Relaxed structures: HfSiO4

In HfSiO4, one Si atom in 4 was replaced by Ga or Ag. All runs used one cell of 24 atoms, in which the atoms and the lattice relaxed.

Ga substituting for Si in HfSiO4 (F-43m), 1 in 4, spin-polarized, relaxed in PBEsol (ABINIT):
{"group": "P-43m", "cell": {"a": 8.31}, "sites": [["Ga", "1a", 0, 0, 0], ["Hf", "4e", 0.2569, 0.2569, 0.7431], ["O", "4e", 0.1261, 0.1261, 0.8739], ["O", "12i", 0.1152, 0.3885, 0.6115], ["Si", "3c", 0, 0.5, 0.5]]}

Ag substituting for Si in HfSiO4 (F-43m), 1 in 4, spin-polarized, relaxed in PBEsol (ABINIT) (doubtful):
{"group": "P-42m", "cell": {"a": 8.612, "c": 7.216}, "sites": [["Ag", "1a", 0, 0, 0], ["Hf", "4n", 0.2525, 0.2525, 0.7609], ["O", "4n", 0.1588, 0.1588, 0.9795], ["O", "4n", 0.394, 0.394, 0.8684], ["O", "8o", 0.108, 0.3843, 0.6245], ["Si", "1d", 0.5, 0.5, 0], ["Si", "2f", 0, 0.5, 0.5]]}
